Relaxed structures: YHBrI

One point defect at a time was put into YHBrI: H vacancy; I vacancy; Y interstitial. The perfect cell has 28 atoms. Its lattice was held, and the atoms relaxed.

YHBrI (R3m), relaxed in r2SCAN+D3(BJ) (VASP):
{"group": "R3m", "cell": {"a": 3.904, "c": 22.151}, "sites": [["Br", "3a", 0, 0, 0.4181], ["H", "3a", 0, 0, 0.6655], ["I", "3a", 0, 0, 0.2369], ["Y", "3a", 0, 0, 0.0002]]}

A neutral H vacancy in YHBrI (R3m), 28-atom cell, spin-polarized, relaxed in r2SCAN+D3(BJ) (VASP):
{"group": "R3", "cell": {"a": 10.33, "c": 22.151}, "sites": [["Br", "3a", 0, 0, 0.8673], ["Br", "9b", 0.0466, 0.8138, 0.5359], ["Br", "9b", 0.1456, 0.4284, 0.8668], ["H", "9b", 0.0471, 0.8109, 0.2869], ["H", "9b", 0.1432, 0.4309, 0.6201], ["I", "3a", 0, 0, 0.0487], ["I", "9b", 0.0469, 0.812, 0.714], ["I", "9b", 0.1451, 0.4281, 0.0496], ["Y", "3a", 0, 0, 0.2856], ["Y", "9b", 0.0464, 0.8085, 0.952], ["Y", "9b", 0.137, 0.4215, 0.2858]]}

A neutral H vacancy in YHBrI (R3m), 28-atom cell, spin-polarized, relaxed in rev-vdW-DF2 (VASP):
{"group": "R3", "cell": {"a": 10.303, "c": 22.039}, "sites": [["Br", "3a", 0, 0, 0.8664], ["Br", "9b", 0.0465, 0.814, 0.5353], ["Br", "9b", 0.1458, 0.4285, 0.8659], ["H", "9b", 0.0469, 0.8108, 0.2871], ["H", "9b", 0.1433, 0.4311, 0.6203], ["I", "3a", 0, 0, 0.0493], ["I", "9b", 0.0468, 0.8121, 0.7145], ["I", "9b", 0.1453, 0.4281, 0.0502], ["Y", "3a", 0, 0, 0.2856], ["Y", "9b", 0.0464, 0.8085, 0.952], ["Y", "9b", 0.1364, 0.4208, 0.2858]]}

A neutral I vacancy in YHBrI (R3m), 28-atom cell, spin-polarized, relaxed in r2SCAN+D3(BJ) (VASP):
{"group": "R3", "cell": {"a": 10.33, "c": 22.151}, "sites": [["Br", "3a", 0, 0, 0.7202], ["Br", "9b", 0.0486, 0.812, 0.3917], ["Br", "9b", 0.1427, 0.4297, 0.7247], ["H", "3a", 0, 0, 0.479], ["H", "9b", 0.0487, 0.8108, 0.1443], ["H", "9b", 0.1481, 0.4357, 0.4788], ["I", "9b", 0.0523, 0.8073, 0.5727], ["I", "9b", 0.1419, 0.422, 0.9062], ["Y", "3a", 0, 0, 0.1436], ["Y", "9b", 0.0466, 0.8123, 0.8066], ["Y", "9b", 0.1428, 0.4275, 0.1434]]}

A neutral I vacancy in YHBrI (R3m), 28-atom cell, spin-polarized, relaxed in rev-vdW-DF2 (VASP):
{"group": "R3", "cell": {"a": 10.303, "c": 22.039}, "sites": [["Br", "3a", 0, 0, 0.7201], ["Br", "9b", 0.0484, 0.8119, 0.3909], ["Br", "9b", 0.1428, 0.4299, 0.7238], ["H", "3a", 0, 0, 0.4791], ["H", "9b", 0.0485, 0.8106, 0.1445], ["H", "9b", 0.148, 0.4354, 0.4792], ["I", "9b", 0.0517, 0.8073, 0.5733], ["I", "9b", 0.142, 0.4226, 0.9068], ["Y", "3a", 0, 0, 0.1436], ["Y", "9b", 0.047, 0.8112, 0.8067], ["Y", "9b", 0.1425, 0.4277, 0.1434]]}

A neutral Y interstitial in YHBrI (R3m), 28-atom cell, spin-polarized, relaxed in r2SCAN+D3(BJ) (VASP):
{"group": "R3", "cell": {"a": 10.33, "c": 22.151}, "sites": [["Br", "3a", 0, 0, 0.1574], ["Br", "9b", 0.0514, 0.6082, 0.4806], ["Br", "9b", 0.1463, 0.4314, 0.154], ["H", "3a", 0, 0, 0.8761], ["H", "9b", 0.0446, 0.8117, 0.5749], ["H", "9b", 0.1405, 0.4295, 0.9088], ["I", "3a", 0, 0, 0.3392], ["I", "9b", 0.0469, 0.8173, 0.9961], ["I", "9b", 0.1417, 0.426, 0.3409], ["Y", "3a", 0, 0, 0.5737], ["Y", "3a", 0, 0, 0.7729], ["Y", "9b", 0.0496, 0.8125, 0.2418], ["Y", "9b", 0.1459, 0.4311, 0.5627]]}

A neutral Y interstitial in YHBrI (R3m), 28-atom cell, spin-polarized, relaxed in rev-vdW-DF2 (VASP) (doubtful):
{"group": "R3", "cell": {"a": 10.303, "c": 22.039}, "sites": [["Br", "3a", 0, 0, 0.1565], ["Br", "9b", 0.0541, 0.6081, 0.4813], ["Br", "9b", 0.1502, 0.4319, 0.1517], ["H", "3a", 0, 0, 0.8763], ["H", "9b", 0.0474, 0.815, 0.5752], ["H", "9b", 0.1371, 0.4291, 0.9089], ["I", "3a", 0, 0, 0.3396], ["I", "9b", 0.0461, 0.818, 0.9952], ["I", "9b", 0.1426, 0.4259, 0.3433], ["Y", "3a", 0, 0, 0.5747], ["Y", "3a", 0, 0, 0.7741], ["Y", "9b", 0.0498, 0.8112, 0.2419], ["Y", "9b", 0.1385, 0.4231, 0.5617]]}
